Crystal record: Sc6As4SeS (C2)

This crystal was built from Sc3As2Se (Immm) by rearranging the As and Se atoms into a pattern of space group C2/c, then replacing 50% of the Se by S in an ordered pattern.

Structure relaxed by r2SCAN in the program VASP. Also run on that structure: the hybrid HSE06 (VASP). Relaxed separately: PBEsol (VASP).

Computing times, on virtual CPUs of a shared Intel Xeon server
Method | k-points | One run
r2SCAN (VASP) | 6×5×6 | 3.3 min on 6 CPUs
PBEsol (VASP) | 6×5×6 | 3.8 min on 2 CPUs
r2SCAN+rVV10 (VASP) | 6×5×6 | 5.4 min on 4 CPUs
TM (VASP) | 6×5×6 | 4.3 min on 4 CPUs
HSE06 (VASP) | 6×6×6 | 84 min on 16 CPUs
One run is the wall time to compute the 12-atom cell from scratch, at fixed geometry with those k-points, plus any analysis of its bands, orbitals and charges, which differs between methods. HSE06 (VASP) takes its exact exchange from every second k-point along each axis.

The formation energy's elemental references include the S8 molecule. HSE06 tends to make a metal's bands too wide and its moments too large, so a GGA is often nearer to measurement. The density of states is a broadened average over interpolated bands, and can be 20% or more from the value at the Fermi level itself. The k-mesh alone can make changes of about 3% in the density of states, so its trend here is hardly resolved.

The crystal is monoclinic (C2). Its primitive cell in extended XYZ format, in Å:
12
Lattice="3.8475 5.4458 0.003 3.8416 -5.4417 0.003 -1.9193 -2.7229 -5.7654" pbc="T T T"
Sc 3.843 5.397 0.001
Sc 3.849 0.051 0.001
Sc 1.895 -2.733 -1.958
Sc 1.953 2.735 -1.957
Sc 0.043 0.004 -3.799
Sc 3.808 -0.002 -3.796
As 3.846 -2.72 -3.838
As 0.002 -2.722 -3.865
As 5.768 0.003 -1.92
As 3.846 2.724 0.002
S 1.924 0.001 -1.904
Se 1.924 -5.443 -5.76

Property | Method and value
Formation energy (eV/atom) | r2SCAN gives −1.776, PBEsol gives −1.592
Volume per atom (Å³) | r2SCAN gives 20.11, PBEsol gives 19.40
Density of states within 0.4 eV of E_F (states/eV per atom) | r2SCAN gives 0.33, HSE06 gives 0.26, PBEsol gives 0.32

It has no band gap in r2SCAN, and the states at the Fermi level are mainly Sc d. It has none in HSE06 either. r2SCAN in the program GPAW has no result, as it didn't converge within the allowed steps.

At 0 K, the machine-learned potential PET-OMat-S finds no imaginary vibration at the zone centre.